Relaxed structures: Ta2Nb2CN3

In Ta2Nb2CN3, every Nb atom was replaced by Ti or W. Each began in the structure of Ta2Nb2CN3, and the atoms and the lattice relaxed within its symmetry.

Ta2W2CN3 (Cm), held on the lattice of Ta2Nb2CN3, relaxed in PBEsol (Quantum ESPRESSO):
{"group": "Cm", "cell": {"a": 13.115, "b": 3.183, "c": 5.495, "beta": 114.66}, "sites": [["C", "2a", 0.4274, 0.5, 0.6145], ["N", "2a", 0.1772, 0.5, 0.9992], ["N", "2a", 0.1779, 0, 0.5094], ["N", "2a", 0.4335, 0, 0.0951], ["Ta", "2a", 0.0105, 0, 0.3489], ["Ta", "2a", 0.2663, 0, 0.9313], ["W", "2a", 0.0144, 0.5, 0.8468], ["W", "2a", 0.2628, 0.5, 0.4246]]}
